Relaxed structures: Mg2Zn4SSe5

Biaxial strain was applied to Mg2Zn4SSe5 in the (0001) plane. Positive strain is tensile. The atoms and the rest of the lattice relaxed, so that the only stress is the imposed one.

Mg2Zn4SSe5 (P3m1), -0.8% biaxial strain in the (0001) plane, relaxed in PBE:
{"group": "P3m1", "cell": {"a": 4.039, "c": 20.219}, "sites": [["Mg", "1b", "1/3", "2/3", 0.6641], ["Mg", "1c", "2/3", "1/3", 0.8414], ["S", "1b", "1/3", "2/3", 0.1295], ["Se", "1b", "1/3", "2/3", 0.4515], ["Se", "1b", "1/3", "2/3", 0.7922], ["Se", "1c", "2/3", "1/3", 0.287], ["Se", "1c", "2/3", "1/3", 0.6156], ["Se", "1c", "2/3", "1/3", 0.9701], ["Zn", "1b", "1/3", "2/3", 0.0128], ["Zn", "1b", "1/3", "2/3", 0.3287], ["Zn", "1c", "2/3", "1/3", 0.1639], ["Zn", "1c", "2/3", "1/3", 0.4932]]}

Mg2Zn4SSe5 (P3m1), +0.8% biaxial strain in the (0001) plane, relaxed in PBE:
{"group": "P3m1", "cell": {"a": 4.104, "c": 20.016}, "sites": [["Mg", "1b", "1/3", "2/3", 0.6634], ["Mg", "1c", "2/3", "1/3", 0.8404], ["S", "1b", "1/3", "2/3", 0.1299], ["Se", "1b", "1/3", "2/3", 0.4524], ["Se", "1b", "1/3", "2/3", 0.7929], ["Se", "1c", "2/3", "1/3", 0.2878], ["Se", "1c", "2/3", "1/3", 0.6167], ["Se", "1c", "2/3", "1/3", 0.9705], ["Zn", "1b", "1/3", "2/3", 0.0119], ["Zn", "1b", "1/3", "2/3", 0.328], ["Zn", "1c", "2/3", "1/3", 0.1632], ["Zn", "1c", "2/3", "1/3", 0.4928]]}

Mg2Zn4SSe5 (P3m1), +1.6% biaxial strain in the (0001) plane, relaxed in PBE:
{"group": "P3m1", "cell": {"a": 4.137, "c": 19.915}, "sites": [["Mg", "1b", "1/3", "2/3", 0.6631], ["Mg", "1c", "2/3", "1/3", 0.8398], ["S", "1b", "1/3", "2/3", 0.1301], ["Se", "1b", "1/3", "2/3", 0.4529], ["Se", "1b", "1/3", "2/3", 0.7933], ["Se", "1c", "2/3", "1/3", 0.2881], ["Se", "1c", "2/3", "1/3", 0.6173], ["Se", "1c", "2/3", "1/3", 0.9706], ["Zn", "1b", "1/3", "2/3", 0.0114], ["Zn", "1b", "1/3", "2/3", 0.3277], ["Zn", "1c", "2/3", "1/3", 0.1629], ["Zn", "1c", "2/3", "1/3", 0.4926]]}

Mg2Zn4SSe5 (P3m1), +1.6% biaxial strain in the (0001) plane, other dimensions held, relaxed in PBE:
{"group": "P3m1", "cell": {"a": 4.137, "c": 20.117}, "sites": [["Mg", "1b", "1/3", "2/3", 0.6632], ["Mg", "1c", "2/3", "1/3", 0.8402], ["S", "1b", "1/3", "2/3", 0.1299], ["Se", "1b", "1/3", "2/3", 0.4525], ["Se", "1b", "1/3", "2/3", 0.793], ["Se", "1c", "2/3", "1/3", 0.2879], ["Se", "1c", "2/3", "1/3", 0.6169], ["Se", "1c", "2/3", "1/3", 0.9705], ["Zn", "1b", "1/3", "2/3", 0.0118], ["Zn", "1b", "1/3", "2/3", 0.328], ["Zn", "1c", "2/3", "1/3", 0.1633], ["Zn", "1c", "2/3", "1/3", 0.4928]]}
